Crystal record: Bi8SeS5 (C2/m)

Bi8SeS5 was derived from Bi4Se3 (R-3m) by replacing 83.3% of the Se by S in an ordered pattern.

The geometry is from rev-vdW-DF2 (VASP, 450 eV cutoff) under symmetry constraints.

Computing times, on virtual CPUs of a shared Intel Xeon server
Method | k-points | One run
rev-vdW-DF2 (VASP) | 7×4×7 | 3 min on 8 CPUs
r2SCAN+D3(BJ) (VASP) | 7×4×7 | 5.1 min on 8 CPUs
One run is the wall time to compute the 14-atom cell from scratch, at fixed geometry with those k-points, plus any analysis of its bands, orbitals and charges, which differs between methods.

The formation energy's elemental references include the S8 molecule. The density of states is a broadened average over interpolated bands, and can be 20% or more from the value at the Fermi level itself.

Monoclinic, C2/m (No. 12), with a = 26.286 Å, b = 4.225 Å, c = 7.272 Å, β = 95.1°
S 2a (0, 0, 0), 4i (0.1213, 0, 0.709), 4i (0.6236, 0, 0.207)
Se 2d (0, 1/2, 1/2)
Bi 4i (0.2154, 0, 0.070), 4i (0.2844, 0, 0.428), 4i (0.4315, 0, 0.140), 4i (0.0704, 0, 0.353)

Property | rev-vdW-DF2
Formation energy (eV/atom) | −0.308
Volume per atom (Å³) | 28.73
Density of states within 0.4 eV of E_F (states/eV per atom) | 0.21

It has no band gap in rev-vdW-DF2, and the states at the Fermi level are mainly Bi p.

Its rev-vdW-DF2 energy of mixing from Bi4Se3 and Bi4S3 in the R-3m structure is +8 meV/atom.